Ge2ZrSiO6 (Amm2)

This crystal was modelled from Ge2ZrTiO6 (Amm2; itself made from PbZrO3 by substitution) by replacing Ti by Si.

r2SCAN: meta-GGA DFT (VASP), gave the structure
PBE: plane-wave DFT (VASP), relaxed for itself
MACE-MPA-0: machine-learned potential, relaxed for itself

Computing times, on virtual CPUs of a shared server
Method | k-points | One run
r2SCAN (VASP) | 5×8×8 | 3 min on 2 CPUs
PBE (VASP) | 5×8×8 | 3.3 min on 1 CPU
SCAN (VASP) | 5×8×8 | 5.6 min on 2 CPUs
MACE-MPA-0 | n/a | under 1 s on 1 CPU
One run is the wall time to compute the 10-atom cell from scratch, at fixed geometry with those k-points, plus any analysis of its bands, orbitals and charges, which differs between methods.

A machine-learned potential finds that this structure, once disturbed, distorts and gains at least 38 meV per atom.

The crystal is orthorhombic (Amm2). Its primitive cell in JSON:
{"lattice_angstrom": [[7.0515, 0.0, 0.0], [0.0, 2.8441, 3.1764], [0.0, -2.8441, 3.1764]], "species": ["O", "O", "O", "O", "O", "O", "Si", "Ge", "Ge", "Zr"], "fractional": [[0.0, 0.0946, 0.5914], [0.0, 0.5914, 0.0946], [0.7909, 0.5912, 0.5912], [0.5, 0.029, 0.5518], [0.5, 0.5518, 0.029], [0.2091, 0.5912, 0.5912], [0.0, 0.4688, 0.4688], [0.774, 0.8995, 0.8995], [0.226, 0.8995, 0.8995], [0.5, 0.4968, 0.4968]]}

At 0 K, MACE-MPA-0 finds it unstable, with imaginary vibration at the zone centre (down to 156i cm⁻¹).

Band gap (eV): r2SCAN gives 2.98, PBE gives 2.68
Formation energy (eV/atom): r2SCAN gives −2.321, PBE gives −2.151, MACE-MPA-0 gives −2.264
Volume per atom (Å³): r2SCAN gives 12.74, PBE gives 13.19, MACE-MPA-0 gives 13.43
Harmonic-mean electron mass (m_e): r2SCAN gives 0.482, PBE gives 0.494

In r2SCAN the gap is indirect; the valence edge is mainly O p and Ge s; the conduction edge is mainly Ge p.